Relaxed structures: Y2ScZn6Al6

A uniaxial stress strained Y2ScZn6Al6 along [001]. Positive strain is tensile. Indices refer to the conventional cell of the ordered crystal (Fmmm). On the tetragonal axes of the simpler crystal in which Sc and Y aren't told apart, [001] is of the type <110>. The atoms and the rest of the lattice relaxed, so that the only stress is the imposed one.

Y2ScZn6Al6 (Fmmm), relaxed in r2SCAN:
{"group": "Fmmm", "cell": {"a": 5.685, "b": 10.998, "c": 17.065}, "sites": [["Al", "8f", 0.25, 0.25, 0.25], ["Al", "16j", 0.25, 0.25, 0.0824], ["Sc", "4a", 0, 0, 0], ["Y", "8i", 0, 0, 0.3332], ["Zn", "8h", 0, 0.1065, 0.5], ["Zn", "16m", 0, 0.1073, 0.1649]]}

Y2ScZn6Al6 (Fmmm), relaxed in r2SCAN+rVV10:
{"group": "Fmmm", "cell": {"a": 5.668, "b": 10.976, "c": 17.009}, "sites": [["Al", "8f", 0.25, 0.25, 0.25], ["Al", "16j", 0.25, 0.25, 0.0824], ["Sc", "4a", 0, 0, 0], ["Y", "8i", 0, 0, 0.3332], ["Zn", "8h", 0, 0.1063, 0.5], ["Zn", "16m", 0, 0.1072, 0.1649]]}

Y2ScZn6Al6 (Fmmm), relaxed in HISS:
{"group": "Fmmm", "cell": {"a": 5.688, "b": 11.11, "c": 17.074}, "sites": [["Al", "8f", 0.25, 0.25, 0.25], ["Al", "16j", 0.25, 0.25, 0.0825], ["Sc", "4a", 0, 0, 0], ["Y", "8i", 0, 0, 0.333], ["Zn", "8h", 0, 0.1061, 0.5], ["Zn", "16m", 0, 0.1069, 0.1648]]}

Y2ScZn6Al6 (Fmmm), relaxed in HSE06:
{"group": "Fmmm", "cell": {"a": 5.706, "b": 11.131, "c": 17.127}, "sites": [["Al", "8f", 0.25, 0.25, 0.25], ["Al", "16j", 0.25, 0.25, 0.0825], ["Sc", "4a", 0, 0, 0], ["Y", "8i", 0, 0, 0.3331], ["Zn", "8h", 0, 0.1062, 0.5], ["Zn", "16m", 0, 0.107, 0.1649]]}

Y2ScZn6Al6 (Fmmm), -2.4% uniaxial strain along [001], relaxed in r2SCAN:
{"group": "Fmmm", "cell": {"a": 5.699, "b": 11.078, "c": 16.655}, "sites": [["Al", "8f", 0.25, 0.25, 0.25], ["Al", "16j", 0.25, 0.25, 0.0826], ["Sc", "4a", 0, 0, 0], ["Y", "8i", 0, 0, 0.3331], ["Zn", "8h", 0, 0.1061, 0.5], ["Zn", "16m", 0, 0.1067, 0.1646]]}

Y2ScZn6Al6 (Fmmm), -2.4% uniaxial strain along [001], relaxed in PBEsol:
{"group": "Fmmm", "cell": {"a": 5.67, "b": 11.024, "c": 16.573}, "sites": [["Al", "8f", 0.25, 0.25, 0.25], ["Al", "16j", 0.25, 0.25, 0.0827], ["Sc", "4a", 0, 0, 0], ["Y", "8i", 0, 0, 0.3331], ["Zn", "8h", 0, 0.1058, 0.5], ["Zn", "16m", 0, 0.1064, 0.1647]]}

Y2ScZn6Al6 (Fmmm), -2.4% uniaxial strain along [001], relaxed in r2SCAN+rVV10:
{"group": "Fmmm", "cell": {"a": 5.681, "b": 11.055, "c": 16.602}, "sites": [["Al", "8f", 0.25, 0.25, 0.25], ["Al", "16j", 0.25, 0.25, 0.0826], ["Sc", "4a", 0, 0, 0], ["Y", "8i", 0, 0, 0.3331], ["Zn", "8h", 0, 0.106, 0.5], ["Zn", "16m", 0, 0.1066, 0.1646]]}

Y2ScZn6Al6 (Fmmm), -2.4% uniaxial strain along [001], relaxed in HISS:
{"group": "Fmmm", "cell": {"a": 5.708, "b": 11.165, "c": 16.663}, "sites": [["Al", "8f", 0.25, 0.25, 0.25], ["Al", "16j", 0.25, 0.25, 0.0827], ["Sc", "4a", 0, 0, 0], ["Y", "8i", 0, 0, 0.3329], ["Zn", "8h", 0, 0.1059, 0.5], ["Zn", "16m", 0, 0.1065, 0.1645]]}

Y2ScZn6Al6 (Fmmm), -2.4% uniaxial strain along [001], relaxed in HSE06:
{"group": "Fmmm", "cell": {"a": 5.724, "b": 11.195, "c": 16.715}, "sites": [["Al", "8f", 0.25, 0.25, 0.25], ["Al", "16j", 0.25, 0.25, 0.0827], ["Sc", "4a", 0, 0, 0], ["Y", "8i", 0, 0, 0.333], ["Zn", "8h", 0, 0.1059, 0.5], ["Zn", "16m", 0, 0.1065, 0.1646]]}

Y2ScZn6Al6 (Fmmm), -1.2% uniaxial strain along [001], relaxed in r2SCAN:
{"group": "Fmmm", "cell": {"a": 5.69, "b": 11.042, "c": 16.86}, "sites": [["Al", "8f", 0.25, 0.25, 0.25], ["Al", "16j", 0.25, 0.25, 0.0825], ["Sc", "4a", 0, 0, 0], ["Y", "8i", 0, 0, 0.3332], ["Zn", "8h", 0, 0.1062, 0.5], ["Zn", "16m", 0, 0.107, 0.1648]]}

Y2ScZn6Al6 (Fmmm), -1.2% uniaxial strain along [001], relaxed in PBEsol:
{"group": "Fmmm", "cell": {"a": 5.663, "b": 10.982, "c": 16.777}, "sites": [["Al", "8f", 0.25, 0.25, 0.25], ["Al", "16j", 0.25, 0.25, 0.0826], ["Sc", "4a", 0, 0, 0], ["Y", "8i", 0, 0, 0.3332], ["Zn", "8h", 0, 0.106, 0.5], ["Zn", "16m", 0, 0.1067, 0.1648]]}

Y2ScZn6Al6 (Fmmm), -1.2% uniaxial strain along [001], relaxed in r2SCAN+rVV10:
{"group": "Fmmm", "cell": {"a": 5.673, "b": 11.019, "c": 16.806}, "sites": [["Al", "8f", 0.25, 0.25, 0.25], ["Al", "16j", 0.25, 0.25, 0.0826], ["Sc", "4a", 0, 0, 0], ["Y", "8i", 0, 0, 0.3332], ["Zn", "8h", 0, 0.1061, 0.5], ["Zn", "16m", 0, 0.1068, 0.1648]]}

Y2ScZn6Al6 (Fmmm), -1.2% uniaxial strain along [001], relaxed in HISS:
{"group": "Fmmm", "cell": {"a": 5.697, "b": 11.14, "c": 16.868}, "sites": [["Al", "8f", 0.25, 0.25, 0.25], ["Al", "16j", 0.25, 0.25, 0.0826], ["Sc", "4a", 0, 0, 0], ["Y", "8i", 0, 0, 0.333], ["Zn", "8h", 0, 0.106, 0.5], ["Zn", "16m", 0, 0.1067, 0.1647]]}

Y2ScZn6Al6 (Fmmm), -1.2% uniaxial strain along [001], relaxed in HSE06:
{"group": "Fmmm", "cell": {"a": 5.714, "b": 11.166, "c": 16.921}, "sites": [["Al", "8f", 0.25, 0.25, 0.25], ["Al", "16j", 0.25, 0.25, 0.0826], ["Sc", "4a", 0, 0, 0], ["Y", "8i", 0, 0, 0.333], ["Zn", "8h", 0, 0.106, 0.5], ["Zn", "16m", 0, 0.1067, 0.1647]]}

Y2ScZn6Al6 (Fmmm), +1.2% uniaxial strain along [001], relaxed in r2SCAN:
{"group": "Fmmm", "cell": {"a": 5.684, "b": 10.94, "c": 17.269}, "sites": [["Al", "8f", 0.25, 0.25, 0.25], ["Al", "16j", 0.25, 0.25, 0.0823], ["Sc", "4a", 0, 0, 0], ["Y", "8i", 0, 0, 0.3333], ["Zn", "8h", 0, 0.1068, 0.5], ["Zn", "16m", 0, 0.1079, 0.165]]}

Y2ScZn6Al6 (Fmmm), +1.2% uniaxial strain along [001], relaxed in PBEsol:
{"group": "Fmmm", "cell": {"a": 5.659, "b": 10.876, "c": 17.184}, "sites": [["Al", "8f", 0.25, 0.25, 0.25], ["Al", "16j", 0.25, 0.25, 0.0824], ["Sc", "4a", 0, 0, 0], ["Y", "8i", 0, 0, 0.3333], ["Zn", "8h", 0, 0.1067, 0.5], ["Zn", "16m", 0, 0.1077, 0.1651]]}

Y2ScZn6Al6 (Fmmm), +1.2% uniaxial strain along [001], relaxed in r2SCAN+rVV10:
{"group": "Fmmm", "cell": {"a": 5.67, "b": 10.911, "c": 17.214}, "sites": [["Al", "8f", 0.25, 0.25, 0.25], ["Al", "16j", 0.25, 0.25, 0.0823], ["Sc", "4a", 0, 0, 0], ["Y", "8i", 0, 0, 0.3333], ["Zn", "8h", 0, 0.1067, 0.5], ["Zn", "16m", 0, 0.1078, 0.165]]}

Y2ScZn6Al6 (Fmmm), +1.2% uniaxial strain along [001], relaxed in HISS:
{"group": "Fmmm", "cell": {"a": 5.681, "b": 11.079, "c": 17.277}, "sites": [["Al", "8f", 0.25, 0.25, 0.25], ["Al", "16j", 0.25, 0.25, 0.0824], ["Sc", "4a", 0, 0, 0], ["Y", "8i", 0, 0, 0.333], ["Zn", "8h", 0, 0.1063, 0.5], ["Zn", "16m", 0, 0.1072, 0.165]]}

Y2ScZn6Al6 (Fmmm), +1.2% uniaxial strain along [001], relaxed in HSE06:
{"group": "Fmmm", "cell": {"a": 5.701, "b": 11.09, "c": 17.332}, "sites": [["Al", "8f", 0.25, 0.25, 0.25], ["Al", "16j", 0.25, 0.25, 0.0824], ["Sc", "4a", 0, 0, 0], ["Y", "8i", 0, 0, 0.3331], ["Zn", "8h", 0, 0.1064, 0.5], ["Zn", "16m", 0, 0.1074, 0.165]]}

Y2ScZn6Al6 (Fmmm), +2.4% uniaxial strain along [001], relaxed in r2SCAN:
{"group": "Fmmm", "cell": {"a": 5.691, "b": 10.851, "c": 17.474}, "sites": [["Al", "8f", 0.25, 0.25, 0.25], ["Al", "16j", 0.25, 0.25, 0.0822], ["Sc", "4a", 0, 0, 0], ["Y", "8i", 0, 0, 0.3334], ["Zn", "8h", 0, 0.1075, 0.5], ["Zn", "16m", 0, 0.1087, 0.1651]]}

Y2ScZn6Al6 (Fmmm), +2.4% uniaxial strain along [001], relaxed in PBEsol:
{"group": "Fmmm", "cell": {"a": 5.665, "b": 10.791, "c": 17.388}, "sites": [["Al", "8f", 0.25, 0.25, 0.25], ["Al", "16j", 0.25, 0.25, 0.0823], ["Sc", "4a", 0, 0, 0], ["Y", "8i", 0, 0, 0.3334], ["Zn", "8h", 0, 0.1074, 0.5], ["Zn", "16m", 0, 0.1085, 0.1653]]}

Y2ScZn6Al6 (Fmmm), +2.4% uniaxial strain along [001], relaxed in r2SCAN+rVV10:
{"group": "Fmmm", "cell": {"a": 5.678, "b": 10.819, "c": 17.418}, "sites": [["Al", "8f", 0.25, 0.25, 0.25], ["Al", "16j", 0.25, 0.25, 0.0822], ["Sc", "4a", 0, 0, 0], ["Y", "8i", 0, 0, 0.3334], ["Zn", "8h", 0, 0.1074, 0.5], ["Zn", "16m", 0, 0.1086, 0.1651]]}

Y2ScZn6Al6 (Fmmm), +2.4% uniaxial strain along [001], relaxed in HISS:
{"group": "Fmmm", "cell": {"a": 5.675, "b": 11.035, "c": 17.482}, "sites": [["Al", "8f", 0.25, 0.25, 0.25], ["Al", "16j", 0.25, 0.25, 0.0823], ["Sc", "4a", 0, 0, 0], ["Y", "8i", 0, 0, 0.3331], ["Zn", "8h", 0, 0.1066, 0.5], ["Zn", "16m", 0, 0.1077, 0.1651]]}

Y2ScZn6Al6 (Fmmm), +2.4% uniaxial strain along [001], relaxed in HSE06:
{"group": "Fmmm", "cell": {"a": 5.699, "b": 11.031, "c": 17.537}, "sites": [["Al", "8f", 0.25, 0.25, 0.25], ["Al", "16j", 0.25, 0.25, 0.0823], ["Sc", "4a", 0, 0, 0], ["Y", "8i", 0, 0, 0.3332], ["Zn", "8h", 0, 0.1068, 0.5], ["Zn", "16m", 0, 0.1079, 0.1651]]}

Y2ScZn6Al6 (Fmmm), +2.4% uniaxial strain along [001], other dimensions held, relaxed in r2SCAN:
{"group": "Fmmm", "cell": {"a": 5.685, "b": 10.998, "c": 17.474}, "sites": [["Al", "8f", 0.25, 0.25, 0.25], ["Al", "16j", 0.25, 0.25, 0.0823], ["Sc", "4a", 0, 0, 0], ["Y", "8i", 0, 0, 0.3334], ["Zn", "8h", 0, 0.1069, 0.5], ["Zn", "16m", 0, 0.108, 0.1651]]}

Y2ScZn6Al6 (Fmmm), +2.4% uniaxial strain along [001], other dimensions held, relaxed in PBEsol:
{"group": "Fmmm", "cell": {"a": 5.658, "b": 10.936, "c": 17.388}, "sites": [["Al", "8f", 0.25, 0.25, 0.25], ["Al", "16j", 0.25, 0.25, 0.0824], ["Sc", "4a", 0, 0, 0], ["Y", "8i", 0, 0, 0.3334], ["Zn", "8h", 0, 0.1067, 0.5], ["Zn", "16m", 0, 0.1077, 0.1652]]}

Y2ScZn6Al6 (Fmmm), +2.4% uniaxial strain along [001], other dimensions held, relaxed in r2SCAN+rVV10:
{"group": "Fmmm", "cell": {"a": 5.668, "b": 10.975, "c": 17.418}, "sites": [["Al", "8f", 0.25, 0.25, 0.25], ["Al", "16j", 0.25, 0.25, 0.0823], ["Sc", "4a", 0, 0, 0], ["Y", "8i", 0, 0, 0.3334], ["Zn", "8h", 0, 0.1067, 0.5], ["Zn", "16m", 0, 0.1079, 0.1651]]}

Y2ScZn6Al6 (Fmmm), +2.4% uniaxial strain along [001], other dimensions held, relaxed in HISS:
{"group": "Fmmm", "cell": {"a": 5.688, "b": 11.11, "c": 17.482}, "sites": [["Al", "8f", 0.25, 0.25, 0.25], ["Al", "16j", 0.25, 0.25, 0.0824], ["Sc", "4a", 0, 0, 0], ["Y", "8i", 0, 0, 0.3331], ["Zn", "8h", 0, 0.1064, 0.5], ["Zn", "16m", 0, 0.1074, 0.1651]]}

Y2ScZn6Al6 (Fmmm), +2.4% uniaxial strain along [001], other dimensions held, relaxed in HSE06:
{"group": "Fmmm", "cell": {"a": 5.706, "b": 11.131, "c": 17.537}, "sites": [["Al", "8f", 0.25, 0.25, 0.25], ["Al", "16j", 0.25, 0.25, 0.0823], ["Sc", "4a", 0, 0, 0], ["Y", "8i", 0, 0, 0.3332], ["Zn", "8h", 0, 0.1065, 0.5], ["Zn", "16m", 0, 0.1075, 0.1651]]}
